HfZr3Cl8 (Cm)

HfZr3Cl8 was modelled from TiCl2 (Fmm2) by replacing Ti by Zr, then replacing 25% of the Zr by Hf in an ordered pattern.

We optimised the atoms and lattice with plane-wave rVV10 in our DFT code, keeping the symmetry. We then ran the hybrid HSE06+D3(BJ) (our DFT code) on the result. For comparison we relaxed it with the machine-learned potential MACE-MPA-0+D3(BJ).

Computing times, on virtual CPUs of a shared AMD EPYC server
Method | k-points | One run
rVV10 (our DFT code) | 4×4×4 | 68 s on 1 CPU
LMBJ (VASP) | 4×4×4 | not given
HSE06+D3(BJ) (our DFT code) | 2×2×2 | 50 s on 1 CPU
DD-PBE0 (our DFT code) | 2×2×2 | 42 s on 1 CPU
MACE-MPA-0+D3(BJ) | n/a | under 1 s on 1 CPU
One run is the wall time to compute the 12-atom cell from scratch, at fixed geometry with those k-points, plus any analysis of its bands, orbitals and charges, which differs between methods. One run of DD-PBE0 (our DFT code) leaves out the run for its permittivity.

The geometry comes from the rVV10 functional, which tends to make lattice constants too large, by up to about 3%.

data_HfZr3Cl8
_symmetry_space_group_name_H-M 'Cm'
_symmetry_Int_Tables_number 8
_cell_length_a 11.791
_cell_length_b 6.832
_cell_length_c 7.158
_cell_angle_alpha 90
_cell_angle_beta 113.98
_cell_angle_gamma 90
loop_
_atom_site_label
_atom_site_fract_x
_atom_site_fract_y
_atom_site_fract_z
Cl1 0.2305 0 0.2656
Cl2 0.4831 0.2526 0.2653
Cl3 0.7327 0 0.2674
Cl4 0.3522 0.2525 0.7347
Cl5 0.0996 0 0.7348
Cl6 0.6007 0 0.7323
Hf1 0.9999 0 0
Zr1 0.2495 0.2513 0
Zr2 0.5008 0 0

At 0 K, rVV10 finds almost no stiffness against one strain.

Property | rVV10 | HSE06+D3(BJ) | MACE-MPA-0+D3(BJ)
Band gap (eV) | 0.76 | 1.34 | n/a
Formation energy (eV/atom) | −1.820 | n/a | −1.845
Volume per atom (Å³) | 21.95 | n/a | 22.93
Bulk modulus (GPa) | n/a | n/a | 36

In rVV10 the gap is nearly direct in this ordered cell; the valence edge is mainly Zr d; the conduction edge is mainly Zr d. Local-orbital LDA in the program SIESTA has no result, as it relaxes the crystal to another structure. r2SCAN+D3(BJ) in the program GPAW has no result, as it relaxes the crystal to another structure.